Crystal record: KNaMnF4 (P4/mmm)

The starting structure is that of K2CuF4 (I4/mcm), with Cu replaced by Mn, and the K on one of its sites replaced by Na.

Method
VASP relaxed the atoms and the lattice in PBE+U, with PBE PAW potentials (F, Na_pv, K_sv, Mn_pv), a 520 eV cutoff, Gaussian smearing of 0.05 eV, U = 3.9 eV on Mn d and 4×4×4 k-points along the computed cell's own vectors. r2SCAN was run once at that geometry, with no U, from the same starting spins. The spins are collinear and spin–orbit coupling is left out, so no moment has an orbital part. An atom's moment is the part within a sphere round it, so the atoms' moments needn't add up to the cell's. In a test, such moments on V to Ni lay typically 0.2 to 0.4 μB from measured ordered moments. In a test, a search of spin orders like the one below ended with antiparallel spins for three in four known antiferromagnets, and with parallel ones for seven in eight ferromagnets.

Computing times, on virtual CPUs of a shared Intel Xeon server
Method | k-points | Work | Runs | Total CPU time
PBE+U (VASP) | 4×4×4 | 1 cell of 28 atoms, relaxed | 6 | 5.6 h
r2SCAN (VASP) | 4×4×4 | 1 cell of 28 atoms, fixed geometry | 1 | 2.3 h
A total includes any relaxation, mostly from another method's geometry, and further runs for band edges, spin states, other properties or references, whose cells and meshes can differ.

A machine-learned potential finds that the relaxed structure, once disturbed, distorts and gains about 49 meV per atom or more. The PBE+U formation energy is against the pure elements, each relaxed by the same method but with no U on Mn. It includes the fitted corrections of Wang et al. (2021) that the Materials Project uses: −0.462 eV for each F and −1.668 eV for each Mn. In a test on known compounds, such values lay typically 0.05 eV per atom from measured enthalpies, and over 0.18 in one case of ten. It doesn't show whether the crystal is stable against other compounds.

Structure
The crystal is tetragonal (P4/mmm). Its 28-atom cell in fractional coordinates:
a, b, c = 5.956, 5.956, 13.5 Å; α, β, γ = 102.74°, 77.26°, 90°
F 0.1689 0.8311 0.6622
F 0.5 0.5 0.5
F 0.0849 0.4151 0.8301
F 0 0.5 0.5
F 0.25 0.25 0
F 0.8311 0.1689 0.3378
F 0.5849 0.9151 0.8301
F 0.9151 0.5849 0.1699
F 0.3311 0.6689 0.3378
F 0.5 0 0.5
F 0.75 0.75 0
F 0.4151 0.0849 0.1699
F 0.25 0.75 0
F 0.6689 0.3311 0.6622
F 0.75 0.25 0
F 0 0 0.5
Na 0.3232 0.1768 0.3536
Na 0.6768 0.8232 0.6464
Na 0.1768 0.3232 0.6464
Na 0.8232 0.6768 0.3536
K 0.4262 0.5738 0.1477
K 0.5738 0.4262 0.8523
K 0.9262 0.0738 0.1477
K 0.0738 0.9262 0.8523
Mn 0.5 0 0
Mn 0 0.5 0
Mn 0.75 0.25 0.5
Mn 0.25 0.75 0.5

Spin moments in μB, in the same order of atoms:
PBE+U: −0.02 0.00 −0.02 0.00 0.00 0.02 0.02 −0.02 −0.02 0.00 0.00 0.02 0.00 0.02 0.00 0.00 0.00 0.00 0.00 0.00 0.00 0.00 0.00 0.00 4.65 −4.65 4.65 −4.65
r2SCAN: −0.03 0.00 −0.03 0.00 0.00 0.03 0.03 −0.03 −0.03 0.00 0.00 0.03 0.00 0.03 0.00 0.00 0.00 0.00 0.00 0.00 0.00 0.00 0.00 0.00 4.59 −4.59 4.58 −4.58

Results
Net spin moment of the 28-atom cell: PBE+U gives 0.00 μB, r2SCAN gives 0.00 μB
Formation energy: PBE+U gives −2.933 eV/atom
Volume: PBE+U gives 16.25 Å³ per atom

In PBE+U the state given has antiparallel spins that cancel, and a gap at the computed k-points. Its spins started with sizes of 5 μB on Mn. The crystal was first relaxed from a start with parallel spins, and two other patterns of signs were then tried at that geometry. The lower lay 18 meV per atom of Mn below the first state, so it was relaxed in its turn and is the one given. The first had parallel spins, with a net moment of 20.00 μB for this cell. An order that wasn't tried may lie lower. The relaxation kept the symmetry of the atoms and their starting spins. Any distortions of under 0.02 Å were then averaged out. The crystal started in the space group I4/mcm and ended in P4/mmm. That change may belong to this one state at 0 K, and need not be seen in a sample.